Relaxed structures: SrTe

Films of SrTe with (10-10) faces were cut to different thicknesses. Each has the bulk's composition, and bare surfaces. The in-plane lattice was held at the bulk's, and all atoms relaxed.

SrTe (P63/mmc), relaxed in OFR2 (VASP):
{"group": "P6_3/mmc", "cell": {"a": 4.599, "c": 8.021}, "sites": [["Sr", "2a", 0, 0, 0], ["Te", "2c", "1/3", "2/3", 0.25]]}

SrTe (P63/mmc), relaxed in PBEsol+D3(BJ) (SIESTA):
{"group": "P6_3/mmc", "cell": {"a": 4.531, "c": 7.926}, "sites": [["Sr", "2a", 0, 0, 0], ["Te", "2c", "1/3", "2/3", 0.25]]}

The (10-10) surface of SrTe (P63/mmc), 4.0 Å film, relaxed in HSE06 (our DFT code):
4
Lattice="4.655 0 0 0 8.0992 0 0 0 15.6507" pbc="T T F"
Te 0 2.025 6.982
Sr 2.327 0 7.825
Sr 2.327 4.05 7.825
Te 0 6.074 8.669

The (10-10) surface of SrTe (P63/mmc), 4.0 Å film, relaxed in PBEsol (VASP):
4
Lattice="4.5962 0 0 0 8.0225 0 0 0 15.6507" pbc="T T F"
Te 0 2.006 6.962
Sr 2.298 0 7.825
Sr 2.298 4.011 7.825
Te 0 6.017 8.688

The (10-10) surface of SrTe (P63/mmc), 4.0 Å film, relaxed in r2SCAN (our DFT code):
4
Lattice="4.6623 0 0 0 8.1081 0 0 0 15.6507" pbc="T T F"
Te 0 2.027 6.974
Sr 2.331 0 7.825
Sr 2.331 4.054 7.825
Te 0 6.081 8.677

The (10-10) surface of SrTe (P63/mmc), 4.0 Å film, relaxed in PBEsol+D3(BJ) (SIESTA):
4
Lattice="4.5316 0 0 0 7.9258 0 0 0 15.6507" pbc="T T F"
Te 0 1.981 6.864
Sr 2.266 0 7.825
Sr 2.266 3.963 7.825
Te 0 5.944 8.787

The (10-10) surface of SrTe (P63/mmc), 8.0 Å film, relaxed in HSE06 (our DFT code):
8
Lattice="4.655 0 0 0 8.0992 0 0 0 19.6267" pbc="T T F"
Te 0 2.025 6.675
Sr 2.327 0.15 7.9
Sr 2.327 3.9 7.9
Te 0 6.074 8.888
Te 2.327 2.025 10.739
Sr 0 4.199 11.727
Sr 0 7.95 11.727
Te 2.327 6.074 12.951

The (10-10) surface of SrTe (P63/mmc), 8.0 Å film, relaxed in PBEsol (VASP):
8
Lattice="4.5962 0 0 0 8.0225 0 0 0 19.6267" pbc="T T F"
Te 0 2.006 6.704
Sr 2.298 0.143 7.923
Sr 2.298 3.868 7.923
Te 0 6.017 8.914
Te 2.298 2.006 10.713
Sr 0 4.154 11.704
Sr 0 7.88 11.704
Te 2.298 6.017 12.923

The (10-10) surface of SrTe (P63/mmc), 8.0 Å film, relaxed in r2SCAN (our DFT code):
8
Lattice="4.6623 0 0 0 8.1081 0 0 0 19.6267" pbc="T T F"
Te 0 2.027 6.669
Sr 2.331 0.149 7.895
Sr 2.331 3.905 7.895
Te 0 6.081 8.892
Te 2.331 2.027 10.735
Sr 0 4.203 11.731
Sr 0 7.959 11.731
Te 2.331 6.081 12.957

The (10-10) surface of SrTe (P63/mmc), 8.0 Å film, relaxed in PBEsol+D3(BJ) (SIESTA):
8
Lattice="4.5316 0 0 0 7.9258 0 0 0 19.6267" pbc="T T F"
Te 0 1.981 6.65
Sr 2.266 0.135 7.912
Sr 2.266 3.828 7.912
Te 0 5.944 8.952
Te 2.266 1.981 10.675
Sr 0 4.098 11.715
Sr 0 7.791 11.715
Te 2.266 5.944 12.977

The (10-10) surface of SrTe (P63/mmc), 11.9 Å film, relaxed in PBEsol+D3(BJ) (SIESTA):
12
Lattice="4.5316 0 0 0 7.9258 0 0 0 23.6026" pbc="T T F"
Te 0 1.981 6.655
Sr 2.266 0.122 7.921
Sr 2.266 3.841 7.921
Te 0 5.944 9.083
Te 2.266 1.981 10.598
Sr 0 0 11.801
Sr 0 3.963 11.801
Te 2.266 5.944 13.005
Te 0 1.981 14.519
Sr 2.266 4.085 15.682
Sr 2.266 7.803 15.682
Te 0 5.944 16.948

The (10-10) surface of SrTe (P63/mmc), 15.9 Å film, relaxed in HSE06 (our DFT code):
16
Lattice="4.655 0 0 0 8.0992 0 0 0 27.5786" pbc="T T F"
Te 0 2.025 6.577
Sr 2.327 0.144 7.822
Sr 2.327 3.906 7.822
Te 0 6.074 8.969
Te 2.327 2.025 10.558
Sr 0 4.062 11.776
Sr 0 8.087 11.776
Te 2.327 6.074 13.098
Te 0 2.025 14.48
Sr 2.327 0.012 15.803
Sr 2.327 4.037 15.803
Te 0 6.074 17.02
Te 2.327 2.025 18.61
Sr 0 4.194 19.756
Sr 0 7.955 19.756
Te 2.327 6.074 21.001

The (10-10) surface of SrTe (P63/mmc), 15.9 Å film, relaxed in PBEsol (VASP):
16
Lattice="4.5962 0 0 0 8.0225 0 0 0 27.5786" pbc="T T F"
Te 0 2.006 6.663
Sr 2.298 0.136 7.897
Sr 2.298 3.876 7.897
Te 0 6.017 9.04
Te 2.298 2.006 10.596
Sr 0 4.025 11.801
Sr 0 8.009 11.801
Te 2.298 6.017 13.113
Te 0 2.006 14.466
Sr 2.298 0.014 15.778
Sr 2.298 3.997 15.778
Te 0 6.017 16.983
Te 2.298 2.006 18.538
Sr 0 4.147 19.681
Sr 0 7.887 19.681
Te 2.298 6.017 20.915

The (10-10) surface of SrTe (P63/mmc), 15.9 Å film, relaxed in r2SCAN (our DFT code):
16
Lattice="4.6623 0 0 0 8.1081 0 0 0 27.5786" pbc="T T F"
Te 0 2.027 6.565
Sr 2.331 0.142 7.811
Sr 2.331 3.912 7.811
Te 0 6.081 8.964
Te 2.331 2.027 10.55
Sr 0 4.066 11.772
Sr 0 8.096 11.772
Te 2.331 6.081 13.097
Te 0 2.027 14.481
Sr 2.331 0.012 15.807
Sr 2.331 4.042 15.807
Te 0 6.081 17.028
Te 2.331 2.027 18.614
Sr 0 4.196 19.767
Sr 0 7.966 19.767
Te 2.331 6.081 21.013

The (10-10) surface of SrTe (P63/mmc), 15.9 Å film, relaxed in PBEsol+D3(BJ) (SIESTA):
16
Lattice="4.5316 0 0 0 7.9258 0 0 0 27.5786" pbc="T T F"
Te 0 1.981 6.674
Sr 2.266 0.127 7.948
Sr 2.266 3.836 7.948
Te 0 5.944 9.112
Te 2.266 1.981 10.623
Sr 0 3.978 11.826
Sr 0 7.911 11.826
Te 2.266 5.944 13.129
Te 0 1.981 14.45
Sr 2.266 0.015 15.753
Sr 2.266 3.948 15.753
Te 0 5.944 16.956
Te 2.266 1.981 18.467
Sr 0 4.09 19.631
Sr 0 7.799 19.631
Te 2.266 5.944 20.904
